YAl3Sb4 (Pmm2)

This crystal was derived from GaAl3N4 (Pmm2; itself made from AlN by substitution) by replacing N by Sb, then replacing Ga by Y.

How was it computed?
We optimised the atoms and lattice with plane-wave r2SCAN in VASP, keeping the symmetry. For comparison we relaxed it with PBEsol (VASP) and the machine-learned potential PET-MAD-S 1.6.

Computing times, on virtual CPUs of a shared Intel Xeon server
Method | k-points | One run
r2SCAN (VASP) | 8×6×4 | not given
r2SCAN (GPAW) | 8×6×4 | 6.4 min on 8 CPUs
PBEsol (VASP) | 8×6×4 | not given
SCAN (VASP) | 8×6×4 | not given
PET-MAD-S 1.6 | n/a | under 1 s on 1 CPU
One run is the wall time to compute the 8-atom cell from scratch, at fixed geometry with those k-points, plus any analysis of its bands, orbitals and charges, which differs between methods.

A machine-learned potential finds that this structure, once disturbed, distorts and gains at least 114 meV per atom. The density of states is a broadened average over interpolated bands, and can be 20% or more from the value at the Fermi level itself.

Where are the atoms?
{"space_group": "Pmm2 (No. 25)", "abc_angstrom": [4.631, 6.087, 8.679], "angles": [90, 90, 90], "sites": [["Sb", "1b", 0, 0.5, 0.6473], ["Sb", "1c", 0.5, 0, 0.879], ["Sb", "1d", 0.5, 0.5, 0.1519], ["Sb", "1a", 0, 0, 0.3244], ["Al", "1d", 0.5, 0.5, 0.8271], ["Al", "1c", 0.5, 0, 0.1771], ["Al", "1b", 0, 0.5, 0.3196], ["Y", "1a", 0, 0, 0.6736]]}

What does the calculation predict?
Property | r2SCAN | PBEsol | PET-MAD-S 1.6
Formation energy (eV/atom) | −0.153 | −0.057 | −0.193
Volume per atom (Å³) | 30.58 | 29.36 | 30.28
Density of states at E_F (states/eV per atom) | 0.32 | 0.37 | n/a

It has no band gap in r2SCAN, and the states at the Fermi level are mainly Sb p.

What is known of its stability?
At 0 K, PET-MAD-S 1.6 finds it unstable, with imaginary vibration at the zone centre (down to 137i cm⁻¹).